Relaxed structures: SnSi2Ge3

Films of SnSi2Ge3 with (010) faces were cut to different thicknesses. Hydrogen caps every broken bond. Indices refer to the conventional cell of the ordered crystal (Imm2). On the cubic axes of the simpler crystal in which Sn and Si aren't told apart, (010) is of the type {110}. The in-plane lattice was held at the bulk's, and all atoms relaxed.

The (010) surface of SnSi2Ge3 (Imm2), 6.1 Å film, hydrogen-capped, relaxed in r2SCAN (VASP):
10
Lattice="4.0467 0 0 0 5.7371 0 0 0 19.7274" pbc="T T F"
H 2.023 3.505 6.487
H 0 0.94 6.73
Ge 2.023 4.38 7.753
Si 0 5.688 7.847
Ge 0 1.21 9.864
Sn 2.023 2.82 9.864
Si 0 5.688 11.88
Ge 2.023 4.38 11.974
H 0 0.94 12.998
H 2.023 3.505 13.241

The (010) surface of SnSi2Ge3 (Imm2), 12.1 Å film, hydrogen-capped, relaxed in r2SCAN (VASP):
16
Lattice="4.0467 0 0 0 5.7371 0 0 0 25.7972" pbc="T T F"
H 2.023 3.529 6.475
H 0 0.963 6.743
Ge 2.023 4.396 7.747
Si 0 5.703 7.854
Ge 0 1.217 9.883
Sn 2.023 2.837 9.862
Si 0 5.71 11.922
Ge 2.023 4.364 12.017
Ge 0 1.495 13.78
Si 2.023 2.841 13.875
Ge 2.023 4.086 15.914
Sn 0 5.705 15.935
Si 2.023 2.834 17.943
Ge 0 1.528 18.05
H 2.023 3.832 19.055
H 0 0.66 19.322

The (010) surface of SnSi2Ge3 (Imm2), 18.2 Å film, hydrogen-capped, relaxed in r2SCAN (VASP):
22
Lattice="4.0467 0 0 0 5.7371 0 0 0 31.8671" pbc="T T F"
H 2.023 3.532 6.48
H 0 0.968 6.741
Ge 2.023 4.403 7.75
Si 0 5.709 7.854
Ge 0 1.225 9.882
Sn 2.023 2.845 9.868
Si 0 5.72 11.922
Ge 2.023 4.375 12.023
Ge 0 1.509 13.777
Si 2.023 2.852 13.883
Ge 2.023 4.091 15.934
Sn 0 5.719 15.934
Si 2.023 2.852 17.984
Ge 0 1.509 18.09
Ge 2.023 4.375 19.844
Si 0 5.72 19.945
Ge 0 1.225 21.985
Sn 2.023 2.845 21.999
Si 0 5.709 24.013
Ge 2.023 4.403 24.117
H 0 0.968 25.126
H 2.023 3.532 25.387
